Relaxed structures: Hf5NbC3N3

Biaxial strain was applied to Hf5NbC3N3 in the (0001) plane. Positive strain is tensile. The atoms and the rest of the lattice relaxed, so that the only stress is the imposed one.

Hf5NbC3N3 (P3m1), -0.5% biaxial strain in the (0001) plane, relaxed in PBE (VASP):
{"group": "P3m1", "cell": {"a": 3.217, "c": 15.873}, "sites": [["C", "1a", 0, 0, 0.2523], ["C", "1b", "1/3", "2/3", 0.9159], ["C", "1c", "2/3", "1/3", 0.5805], ["Hf", "1a", 0, 0, 0.9987], ["Hf", "1b", "1/3", "2/3", 0.1692], ["Hf", "1b", "1/3", "2/3", 0.6615], ["Hf", "1c", "2/3", "1/3", 0.3353], ["Hf", "1c", "2/3", "1/3", 0.8338], ["N", "1a", 0, 0, 0.7478], ["N", "1b", "1/3", "2/3", 0.4183], ["N", "1c", "2/3", "1/3", 0.0843], ["Nb", "1a", 0, 0, 0.5024]]}

Hf5NbC3N3 (P3m1), +0.5% biaxial strain in the (0001) plane, relaxed in PBE (VASP):
{"group": "P3m1", "cell": {"a": 3.249, "c": 15.766}, "sites": [["C", "1a", 0, 0, 0.2524], ["C", "1b", "1/3", "2/3", 0.9158], ["C", "1c", "2/3", "1/3", 0.5803], ["Hf", "1a", 0, 0, 0.9989], ["Hf", "1b", "1/3", "2/3", 0.1692], ["Hf", "1b", "1/3", "2/3", 0.6611], ["Hf", "1c", "2/3", "1/3", 0.3359], ["Hf", "1c", "2/3", "1/3", 0.8336], ["N", "1a", 0, 0, 0.7478], ["N", "1b", "1/3", "2/3", 0.4182], ["N", "1c", "2/3", "1/3", 0.0844], ["Nb", "1a", 0, 0, 0.5023]]}

Hf5NbC3N3 (P3m1), +1% biaxial strain in the (0001) plane, relaxed in PBE (VASP):
{"group": "P3m1", "cell": {"a": 3.265, "c": 15.715}, "sites": [["C", "1a", 0, 0, 0.2525], ["C", "1b", "1/3", "2/3", 0.9157], ["C", "1c", "2/3", "1/3", 0.5802], ["Hf", "1a", 0, 0, 0.999], ["Hf", "1b", "1/3", "2/3", 0.1692], ["Hf", "1b", "1/3", "2/3", 0.6609], ["Hf", "1c", "2/3", "1/3", 0.3363], ["Hf", "1c", "2/3", "1/3", 0.8335], ["N", "1a", 0, 0, 0.7478], ["N", "1b", "1/3", "2/3", 0.4182], ["N", "1c", "2/3", "1/3", 0.0845], ["Nb", "1a", 0, 0, 0.5022]]}

Hf5NbC3N3 (P3m1), +1% biaxial strain in the (0001) plane, other dimensions held, relaxed in PBE (VASP):
{"group": "P3m1", "cell": {"a": 3.265, "c": 15.819}, "sites": [["C", "1a", 0, 0, 0.2524], ["C", "1b", "1/3", "2/3", 0.9157], ["C", "1c", "2/3", "1/3", 0.5803], ["Hf", "1a", 0, 0, 0.9988], ["Hf", "1b", "1/3", "2/3", 0.1693], ["Hf", "1b", "1/3", "2/3", 0.6609], ["Hf", "1c", "2/3", "1/3", 0.336], ["Hf", "1c", "2/3", "1/3", 0.8337], ["N", "1a", 0, 0, 0.7478], ["N", "1b", "1/3", "2/3", 0.4181], ["N", "1c", "2/3", "1/3", 0.0845], ["Nb", "1a", 0, 0, 0.5024]]}
